Relaxed structures: Ga2B4N5P

In Ga2B4N5P, every P atom was replaced by As or Sb. Each began in the structure of Ga2B4N5P, and the atoms and the lattice relaxed within its symmetry.

Ga2B4N5P (P3m1), unstable to distortion according to a learned potential, relaxed in r2SCAN+rVV10:
{"group": "P3m1", "cell": {"a": 2.772, "c": 18.607}, "sites": [["B", "1a", 0, 0, 0.2575], ["B", "1a", 0, 0, 0.4151], ["B", "1a", 0, 0, 0.5939], ["B", "1a", 0, 0, 0.7702], ["Ga", "1a", 0, 0, 0.0437], ["Ga", "1a", 0, 0, 0.895], ["N", "1b", "1/3", "2/3", 0.594], ["N", "1b", "1/3", "2/3", 0.9436], ["N", "1c", "2/3", "1/3", 0.0892], ["N", "1c", "2/3", "1/3", 0.416], ["N", "1c", "2/3", "1/3", 0.7647], ["P", "1b", "1/3", "2/3", 0.2173]]}

Ga2B4N5P (P3m1), unstable to distortion according to a learned potential, relaxed in rVV10:
{"group": "P3m1", "cell": {"a": 2.861, "c": 19.764}, "sites": [["B", "1a", 0, 0, 0.264], ["B", "1a", 0, 0, 0.419], ["B", "1a", 0, 0, 0.5884], ["B", "1a", 0, 0, 0.753], ["Ga", "1a", 0, 0, 0.0598], ["Ga", "1a", 0, 0, 0.8953], ["N", "1b", "1/3", "2/3", 0.5888], ["N", "1b", "1/3", "2/3", 0.9299], ["N", "1c", "2/3", "1/3", 0.0923], ["N", "1c", "2/3", "1/3", 0.4199], ["N", "1c", "2/3", "1/3", 0.7526], ["P", "1b", "1/3", "2/3", 0.237]]}

Ga2B4N5As (P3m1), unstable to distortion according to a learned potential, relaxed in r2SCAN+rVV10:
{"group": "P3m1", "cell": {"a": 2.653, "c": 20.717}, "sites": [["As", "1b", "1/3", "2/3", 0.1829], ["B", "1a", 0, 0, 0.2692], ["B", "1a", 0, 0, 0.4185], ["B", "1a", 0, 0, 0.579], ["B", "1a", 0, 0, 0.7393], ["Ga", "1a", 0, 0, 0.0463], ["Ga", "1a", 0, 0, 0.9156], ["N", "1b", "1/3", "2/3", 0.5791], ["N", "1b", "1/3", "2/3", 0.9926], ["N", "1c", "2/3", "1/3", 0.1191], ["N", "1c", "2/3", "1/3", 0.4191], ["N", "1c", "2/3", "1/3", 0.7393]]}

Ga2B4N5As (P3m1), unstable to distortion according to a learned potential, relaxed in rVV10:
{"group": "P3m1", "cell": {"a": 2.686, "c": 21.008}, "sites": [["As", "1b", "1/3", "2/3", 0.1836], ["B", "1a", 0, 0, 0.271], ["B", "1a", 0, 0, 0.419], ["B", "1a", 0, 0, 0.5793], ["B", "1a", 0, 0, 0.7396], ["Ga", "1a", 0, 0, 0.0457], ["Ga", "1a", 0, 0, 0.9121], ["N", "1b", "1/3", "2/3", 0.5795], ["N", "1b", "1/3", "2/3", 0.9915], ["N", "1c", "2/3", "1/3", 0.1194], ["N", "1c", "2/3", "1/3", 0.4196], ["N", "1c", "2/3", "1/3", 0.7397]]}

Ga2B4N5Sb (P3m1), unstable to distortion according to a learned potential, relaxed in rVV10:
{"group": "P3m1", "cell": {"a": 2.733, "c": 21.167}, "sites": [["B", "1a", 0, 0, 0.3253], ["B", "1a", 0, 0, 0.4169], ["B", "1a", 0, 0, 0.5746], ["B", "1a", 0, 0, 0.734], ["Ga", "1a", 0, 0, 0.0397], ["Ga", "1a", 0, 0, 0.9078], ["N", "1b", "1/3", "2/3", 0.5746], ["N", "1b", "1/3", "2/3", 0.9827], ["N", "1c", "2/3", "1/3", 0.1047], ["N", "1c", "2/3", "1/3", 0.4248], ["N", "1c", "2/3", "1/3", 0.734], ["Sb", "1b", "1/3", "2/3", 0.1809]]}

Ga2B4N5As (P3m1), held on the lattice of Ga2B4N5P, relaxed in r2SCAN+rVV10:
{"group": "P3m1", "cell": {"a": 2.806, "c": 18.99}, "sites": [["As", "1b", "1/3", "2/3", 0.241], ["B", "1a", 0, 0, 0.31], ["B", "1a", 0, 0, 0.405], ["B", "1a", 0, 0, 0.581], ["B", "1a", 0, 0, 0.7564], ["Ga", "1a", 0, 0, 0.0477], ["Ga", "1a", 0, 0, 0.8904], ["N", "1b", "1/3", "2/3", 0.5818], ["N", "1b", "1/3", "2/3", 0.9306], ["N", "1c", "2/3", "1/3", 0.085], ["N", "1c", "2/3", "1/3", 0.4169], ["N", "1c", "2/3", "1/3", 0.7542]]}

Ga2B4N5As (P3m1), held on the lattice of Ga2B4N5P, relaxed in rVV10:
{"group": "P3m1", "cell": {"a": 2.849, "c": 19.56}, "sites": [["As", "1b", "1/3", "2/3", 0.2471], ["B", "1a", 0, 0, 0.315], ["B", "1a", 0, 0, 0.4066], ["B", "1a", 0, 0, 0.5771], ["B", "1a", 0, 0, 0.7451], ["Ga", "1a", 0, 0, 0.0579], ["Ga", "1a", 0, 0, 0.8909], ["N", "1b", "1/3", "2/3", 0.5779], ["N", "1b", "1/3", "2/3", 0.9265], ["N", "1c", "2/3", "1/3", 0.0917], ["N", "1c", "2/3", "1/3", 0.419], ["N", "1c", "2/3", "1/3", 0.7452]]}
